Relaxed structures: Cu2NiSn

In Cu2NiSn at 10 GPa, every Sn atom was replaced by Al, Ag or In. Each began in the structure of Cu2NiSn, and the atoms and the lattice relaxed at 10 GPa within its symmetry.

Cu2NiSn (F-43m), at 10 GPa, relaxed in PBEsol (GPAW):
{"group": "F-43m", "cell": {"a": 5.857}, "sites": [["Cu", "4b", 0, 0, 0.5], ["Cu", "4c", 0.25, 0.25, 0.25], ["Ni", "4d", 0.25, 0.25, 0.75], ["Sn", "4a", 0, 0, 0]]}

Cu2NiSn (F-43m), at 10 GPa, relaxed in r2SCAN (VASP):
{"group": "F-43m", "cell": {"a": 5.877}, "sites": [["Cu", "4b", 0, 0, 0.5], ["Cu", "4c", 0.25, 0.25, 0.25], ["Ni", "4d", 0.25, 0.25, 0.75], ["Sn", "4a", 0, 0, 0]]}

Cu2NiAl (F-43m), at 10 GPa, relaxed in PBE (VASP):
{"group": "F-43m", "cell": {"a": 5.674}, "sites": [["Al", "4a", 0, 0, 0], ["Cu", "4b", 0, 0, 0.5], ["Cu", "4c", 0.25, 0.25, 0.25], ["Ni", "4d", 0.25, 0.25, 0.75]]}

Cu2NiAl (F-43m), at 10 GPa, relaxed in PBEsol (GPAW):
{"group": "F-43m", "cell": {"a": 5.614}, "sites": [["Al", "4a", 0, 0, 0], ["Cu", "4b", 0, 0, 0.5], ["Cu", "4c", 0.25, 0.25, 0.25], ["Ni", "4d", 0.25, 0.25, 0.75]]}

Cu2NiAg (F-43m), at 10 GPa, relaxed in PBE (VASP):
{"group": "F-43m", "cell": {"a": 5.83}, "sites": [["Ag", "4a", 0, 0, 0], ["Cu", "4b", 0, 0, 0.5], ["Cu", "4c", 0.25, 0.25, 0.25], ["Ni", "4d", 0.25, 0.25, 0.75]]}

Cu2NiAg (F-43m), at 10 GPa, relaxed in PBEsol (GPAW):
{"group": "F-43m", "cell": {"a": 5.746}, "sites": [["Ag", "4a", 0, 0, 0], ["Cu", "4b", 0, 0, 0.5], ["Cu", "4c", 0.25, 0.25, 0.25], ["Ni", "4d", 0.25, 0.25, 0.75]]}

Cu2NiIn (F-43m), at 10 GPa, relaxed in PBE (VASP):
{"group": "F-43m", "cell": {"a": 5.928}, "sites": [["Cu", "4b", 0, 0, 0.5], ["Cu", "4c", 0.25, 0.25, 0.25], ["In", "4a", 0, 0, 0], ["Ni", "4d", 0.25, 0.25, 0.75]]}

Cu2NiIn (F-43m), at 10 GPa, relaxed in PBEsol (GPAW):
{"group": "F-43m", "cell": {"a": 5.841}, "sites": [["Cu", "4b", 0, 0, 0.5], ["Cu", "4c", 0.25, 0.25, 0.25], ["In", "4a", 0, 0, 0], ["Ni", "4d", 0.25, 0.25, 0.75]]}

Cu2NiIn (F-43m), at 10 GPa, relaxed in r2SCAN (VASP):
{"group": "F-43m", "cell": {"a": 5.869}, "sites": [["Cu", "4b", 0, 0, 0.5], ["Cu", "4c", 0.25, 0.25, 0.25], ["In", "4a", 0, 0, 0], ["Ni", "4d", 0.25, 0.25, 0.75]]}
